Monoclinic ZrTaGe2Si2 from first principles

ZrTaGe2Si2 was modelled from TiGeSi (Fdd2; itself made from TiSi2 by substitution) by replacing Ti by Zr, then making a 2 + 2 superlattice of Zr and Ta (001) planes (on the ordered crystal's own axes).

How was it computed?
Structure relaxed by PBE in the program GPAW. Relaxed separately: the machine-learned potential PET-MAD-S 1.6.

Computing times, on virtual CPUs of a shared server
Method | k-points | One run
PBE (GPAW) | 7×7×4 | 2.9 min on 8 CPUs
MS2 (VASP) | 7×7×4 | not given
PET-MAD-S 1.6 | n/a | under 1 s on 1 CPU
One run is the wall time to compute the 12-atom cell from scratch, at fixed geometry with those k-points, plus any analysis of its bands, orbitals and charges, which differs between methods.

The density of states is a broadened average over interpolated bands, and can be 20% or more from the value at the Fermi level itself.

Where are the atoms?
The crystal is monoclinic (P2). Its primitive cell in POSCAR format:
ZrTaGe2Si2
1.0
5.0707 -0.0076 0
-2.5421 4.474 0
0 0 8.7002
Si Ta Zr Ge
4 2 2 4
Direct
0.5 0.5 0.3364
0 0.5 0.844
0 0 0.0941
0.5 0 0.5892
0.5 0.5 0.0029
0.5 0 0.2502
0 0.5 0.4987
0 0 0.7538
0 0.5 0.1559
0.5 0.5 0.6584
0 0 0.4062
0.5 0 0.9102

What does the calculation predict?
Method | Formation energy (eV/atom) | Volume per atom (Å³) | Bulk modulus (GPa) | Density of states within 0.4 eV of E_F (states/eV per atom)
PBE | −0.421 | 16.43 | n/a | 0.29
PET-MAD-S 1.6 | −0.412 | 16.19 | 133 | n/a

It has no band gap in PBE, and the states at the Fermi level are mainly Ta d and Zr d.

What is known of its stability?
At 0 K, PET-MAD-S 1.6 finds no imaginary vibration in a supercell of 48 atoms.